Crystal record: Pt2Pd6AsP (Cm)

This crystal was derived from PtPd3P (C2/m) by replacing 50% of the P by As in an ordered pattern.

How was it computed?
We optimised the atoms and lattice with plane-wave r2SCAN in VASP, keeping the symmetry. We then ran the hybrid HSE06 (VASP) on the result. For comparison we relaxed it with PBEsol (VASP).

Computing times, on virtual CPUs of a shared Intel Xeon server
Method | k-points | One run
r2SCAN (VASP) | 6×6×6 | not given
PBEsol (VASP) | 6×6×6 | not given
LAK (VASP) | 6×6×6 | not given
HSE06 (VASP) | 6×6×6 | not given
PBEsol+DMFT (w2dynamics) | 8×6×6 | 18 min on 16 CPUs
One run is the wall time to compute the 10-atom cell from scratch, at fixed geometry with those k-points, plus any analysis of its bands, orbitals and charges, which differs between methods. HSE06 (VASP) takes its exact exchange from every second k-point along each axis. DMFT's k-points and times are for primitive cells, which can have fewer atoms, and one run covers its bands and all the iterations of its loop.

The formation energy's elemental references include orthorhombic P. HSE06 tends to make a metal's bands too wide and its moments too large, so a GGA is often nearer to measurement. The density of states is a broadened average over interpolated bands, and can be 20% or more from the value at the Fermi level itself.

What does the calculation predict?
Formation energy (eV/atom): r2SCAN gives −0.345, PBEsol gives −0.330
Volume per atom (Å³): r2SCAN gives 15.61, PBEsol gives 15.24
Density of states within 0.4 eV of E_F (states/eV per atom): r2SCAN gives 0.47, HSE06 gives 0.31, PBEsol gives 0.50

It has no band gap in r2SCAN, and the states at the Fermi level are mainly Pd d. It has none in HSE06 either. Dynamical mean-field theory (PBEsol+DMFT in w2dynamics; U = 5.1 eV and J = 0.7 eV on Pd d; a static U of 2 eV on As p and 2 eV on P p) describes the paramagnet at 600 K. Such results depend on U and J, and some true Mott insulators stay metals. The paramagnet is a Fermi liquid. It has a mass enhancement of 1.0 and no large unscreened d moment.

What is known of its stability?
At 0 K, the machine-learned potential PET-MAD-S 1.6 finds no imaginary vibration in a supercell of 80 atoms. Its r2SCAN energy of mixing from PtPd3P and PtPd3As in the C2/m structure is +5 meV/atom.

Where are the atoms?
data_Pt2Pd6AsP
_symmetry_space_group_name_H-M 'Cm'
_symmetry_Int_Tables_number 8
_cell_length_a 7.917
_cell_length_b 7.945
_cell_length_c 5.343
_cell_angle_alpha 90
_cell_angle_beta 111.72
_cell_angle_gamma 90
loop_
_atom_site_label
_atom_site_fract_x
_atom_site_fract_y
_atom_site_fract_z
As1 0.7514 0 0.0077
P1 0.2525 0 0.9921
Pd1 0.9293 0 0.706
Pd2 0.0783 0 0.2853
Pd3 0.3208 0.246 0.2876
Pd4 0.1777 0.2464 0.7137
Pt1 0.566 0 0.2946
Pt2 0.4256 0 0.7118